Crystal record: Al8O8TeSe3 (C2/m)

Al8O8TeSe3 was modelled from Bi2O2Se (I4/mmm) by replacing 25% of the Se by Te in an ordered pattern, then replacing Bi by Al.

The geometry is from PBEsol (420 eV cutoff) under symmetry constraints. Values from the machine-learned potential MACE-MPA-0 and r2SCAN follow a separate relaxation.

Computing times, on virtual CPUs of a shared Intel Xeon (Granite Rapids) server
Method | k-points | One run
PBEsol | 5×4×4 | 1.9 min on 1 CPU
r2SCAN | 5×4×4 | 95 s on 1 CPU
MACE-MPA-0 | n/a | under 1 s on 1 CPU
One run is the wall time to compute the 20-atom cell from scratch, at fixed geometry with those k-points, plus any analysis of its bands, orbitals and charges, which differs between methods.

An atom moved by 1.2 Å as the cell relaxed, so its bonds may not be those that it was built with. The cell's proportions changed by 134% as it relaxed. A machine-learned potential finds that this structure, once disturbed, distorts and gains at least 88 meV per atom. The density of states is a broadened average over interpolated bands, and can be 20% or more from the value at the Fermi level itself. The orbitals' densities at the program's own Fermi level add up to more than the PBEsol density of states. Two such values in three are over 10% too low, and some by half.

Property | PBEsol | MACE-MPA-0 | r2SCAN
Formation energy (eV/atom) | −1.958 | −2.065 | −2.159
Volume per atom (Å³) | 15.34 | 15.78 | 15.26
Bulk modulus (GPa) | 120 | n/a | n/a
Density of states within 0.4 eV of E_F (states/eV per atom) | 0.06 | n/a | n/a
Shear modulus (GPa) | 40 | n/a | n/a

It has no band gap in PBEsol.

At 0 K, MACE-MPA-0 finds it unstable, with imaginary vibration at the zone centre (down to 93i cm⁻¹).

The crystal is monoclinic, C2/m (No. 12), with a = 10.123 Å, b = 10.124 Å, c = 6.504 Å, β = 113.0°. Its sites are O 8j (0.2539, 0.1256, 0.510), 4h (0, 0.3758, 1/2), 4h (0, 0.1269, 1/2); Te 2a (0, 0, 0); Se 4e (1/4, 1/4, 0), 2b (0, 1/2, 0); Al 4i (0.5911, 0, 0.373), 8j (0.3438, 0.2481, 0.376), 4i (0.1013, 0, 0.398).